Relaxed structures: Cd6SeSTe4

In Cd6SeSTe4, every Cd atom was replaced by Mg or Zn. Each began in the structure of Cd6SeSTe4, and the atoms and the lattice relaxed within its symmetry.

Cd6SeSTe4 (P3), relaxed in PBE (CP2K):
{"group": "P3", "cell": {"a": 7.91, "c": 7.483}, "sites": [["Cd", "1a", 0, 0, 0.4926], ["Cd", "1b", "1/3", "2/3", 0.5315], ["Cd", "1c", "2/3", "1/3", 0.517], ["Cd", "3d", 0.0096, 0.3581, 0.9868], ["S", "1b", "1/3", "2/3", 0.8779], ["Se", "1c", "2/3", "1/3", 0.8777], ["Te", "1a", 0, 0, 0.8759], ["Te", "3d", 0.0035, 0.3422, 0.3723]]}

Mg6SeSTe4 (P3), relaxed in LDA (VASP):
{"group": "P3", "cell": {"a": 7.564, "c": 7.079}, "sites": [["Mg", "1a", 0, 0, 0.4911], ["Mg", "1b", "1/3", "2/3", 0.5362], ["Mg", "1c", "2/3", "1/3", 0.5208], ["Mg", "3d", 0.0108, 0.3638, 0.9812], ["S", "1b", "1/3", "2/3", 0.8801], ["Se", "1c", "2/3", "1/3", 0.881], ["Te", "1a", 0, 0, 0.8809], ["Te", "3d", 0.004, 0.3442, 0.3721]]}

Zn6SeSTe4 (P3), relaxed in LDA (VASP):
{"group": "P3", "cell": {"a": 7.107, "c": 6.754}, "sites": [["S", "1b", "1/3", "2/3", 0.8771], ["Se", "1c", "2/3", "1/3", 0.8769], ["Te", "1a", 0, 0, 0.8742], ["Te", "3d", 0.004, 0.3432, 0.3722], ["Zn", "1a", 0, 0, 0.4912], ["Zn", "1b", "1/3", "2/3", 0.5356], ["Zn", "1c", "2/3", "1/3", 0.5185], ["Zn", "3d", 0.0117, 0.3616, 0.9866]]}

Zn6SeSTe4 (P3), relaxed in PBE (CP2K):
{"group": "P3", "cell": {"a": 7.344, "c": 6.966}, "sites": [["S", "1b", "1/3", "2/3", 0.8768], ["Se", "1c", "2/3", "1/3", 0.8766], ["Te", "1a", 0, 0, 0.8742], ["Te", "3d", 0.0041, 0.3431, 0.3728], ["Zn", "1a", 0, 0, 0.4912], ["Zn", "1b", "1/3", "2/3", 0.5354], ["Zn", "1c", "2/3", "1/3", 0.518], ["Zn", "3d", 0.0122, 0.3619, 0.9865]]}
